Relaxed structures: InGa5Te4S2

Sheets with different numbers of layers were taken from layered InGa5Te4S2, stacked as in the bulk. Each sheet stands free in vacuum, and its atoms and in-plane lattice relaxed.

A sheet of InGa5Te4S2 (Cm), 1 layer, relaxed in r2SCAN+D3(BJ):
12
Lattice="3.9723 0 0 -1.9861 11.3708 0 0 0 18.7866" pbc="T T F"
Te 0 6.334 6.62
Te 1.986 2.272 7.665
Te 1.986 9.897 7.793
Ga 1.986 7.268 8.094
In 0 4.125 8.366
Ga 0 10.178 9.557
Ga 1.986 1.161 10.141
Ga 1.986 7.215 10.528
Ga 0 4.171 10.947
S 0 8.472 11.129
S 0 1.873 11.336
Te 1.986 5.258 12.316

A sheet of InGa5Te4S2 (Cm), 1 layer, relaxed in rVV10:
12
Lattice="4.0534 0 0 -2.0267 11.57 0 0 0 18.7866" pbc="T T F"
Te 0 6.45 6.572
Te 2.027 2.289 7.621
Te 2.027 10.105 7.753
Ga 2.027 7.421 8.063
In 0 4.174 8.327
Ga 0 10.355 9.563
Ga 2.027 1.178 10.169
Ga 2.027 7.344 10.546
Ga 0 4.232 10.961
S 0 8.627 11.167
S 0 1.9 11.392
Te 2.027 5.344 12.359

A sheet of InGa5Te4S2 (Cm), 2 layers, relaxed in r2SCAN+D3(BJ):
24
Lattice="3.9757 0 0 -1.9879 11.3806 0 0 0 26.1999" pbc="T T F"
Te 0 6.351 6.524
Te 1.988 2.247 7.582
Te 1.988 9.918 7.734
Ga 1.988 7.284 8.002
In 0 4.116 8.243
Ga 0 10.186 9.501
Ga 1.988 1.161 10.074
Ga 1.988 7.218 10.431
Ga 0 4.175 10.817
S 0 8.467 11.059
S 0 1.888 11.258
Te 1.988 5.246 12.176
Te 1.988 10.567 14.079
Te 0 6.559 15.242
Te 1.988 2.766 15.282
Ga 1.988 0.131 15.551
In 1.988 8.425 15.896
Ga 0 3.061 17.049
Ga 0 5.412 17.685
Ga 1.988 0.079 17.992
Ga 1.988 8.425 18.475
S 0 1.334 18.597
S 1.988 6.127 18.875
Te 0 9.533 19.822

A sheet of InGa5Te4S2 (Cm), 2 layers, relaxed in rVV10:
24
Lattice="4.0666 0 0 -2.0333 11.6095 0 0 0 26.1999" pbc="T T F"
Te 0 6.489 6.561
Te 2.033 2.26 7.616
Te 2.033 10.155 7.785
Ga 2.033 7.464 8.052
In 0 4.165 8.265
Ga 0 10.39 9.595
Ga 2.033 1.179 10.185
Ga 2.033 7.371 10.53
Ga 0 4.242 10.89
S 0 8.647 11.189
S 0 1.923 11.396
Te 2.033 5.334 12.276
Te 2.033 10.774 13.934
Te 0 6.701 15.142
Te 2.033 2.841 15.161
Ga 2.033 0.149 15.422
In 2.033 8.597 15.797
Ga 0 3.12 16.972
Ga 0 5.518 17.639
Ga 2.033 0.076 17.919
Ga 2.033 8.581 18.43
S 0 1.359 18.541
S 2.033 6.245 18.858
Te 0 9.724 19.791

A sheet of InGa5Te4S2 (Cm), 3 layers, relaxed in r2SCAN+D3(BJ):
36
Lattice="3.9772 0 0 -1.9886 11.3831 0 0 0 33.6132" pbc="T T F"
Te 0 6.359 6.447
Te 1.989 2.252 7.505
Te 1.989 9.925 7.659
Ga 1.989 7.291 7.924
In 0 4.121 8.164
Ga 0 10.193 9.425
Ga 1.989 1.167 9.997
Ga 1.989 7.224 10.353
Ga 0 4.182 10.737
S 0 8.472 10.982
S 0 1.895 11.18
Te 1.989 5.251 12.097
Te 1.989 10.58 13.98
Te 1.989 2.782 15.221
Te 0 6.532 15.163
Ga 1.989 0.143 15.454
In 1.989 8.414 15.771
Ga 0 3.062 16.991
Ga 0 5.412 17.621
Ga 1.989 0.076 17.891
Ga 1.989 8.428 18.343
S 0 1.323 18.525
S 1.989 6.144 18.8
Te 0 9.519 19.68
Te 1.989 3.429 21.57
Te 1.989 10.808 22.739
Te 0 7.014 22.772
Ga 0 4.378 23.039
In 1.989 1.29 23.391
Ga 1.989 7.309 24.539
Ga 1.989 9.659 25.18
Ga 0 4.324 25.481
Ga 1.989 1.29 25.97
S 1.989 5.579 26.085
S 0 10.375 26.371
Te 0 2.4 27.313

A sheet of InGa5Te4S2 (Cm), 3 layers, relaxed in rVV10:
36
Lattice="4.0722 0 0 -2.0361 11.6248 0 0 0 33.6132" pbc="T T F"
Te 0 6.503 6.576
Te 2.036 2.265 7.63
Te 2.036 10.171 7.804
Ga 2.036 7.478 8.065
In 0 4.171 8.272
Ga 0 10.405 9.614
Ga 2.036 1.183 10.2
Ga 2.036 7.383 10.542
Ga 0 4.249 10.896
S 0 8.657 11.203
S 0 1.93 11.407
Te 2.036 5.34 12.281
Te 2.036 10.803 13.912
Te 0 6.67 15.145
Te 2.036 2.864 15.186
Ga 2.036 0.166 15.404
In 2.036 8.588 15.733
Ga 0 3.125 17.001
Ga 0 5.522 17.662
Ga 2.036 0.078 17.896
Ga 2.036 8.588 18.357
S 0 1.352 18.561
S 2.036 6.269 18.869
Te 0 9.71 19.706
Te 2.036 3.498 21.335
Te 0 7.185 22.56
Te 2.036 11.056 22.554
Ga 0 4.49 22.819
In 2.036 1.325 23.205
Ga 2.036 7.465 24.371
Ga 2.036 9.865 25.047
Ga 0 4.416 25.317
Ga 2.036 1.306 25.836
S 2.036 5.699 25.936
S 0 10.594 26.265
Te 0 2.454 27.19
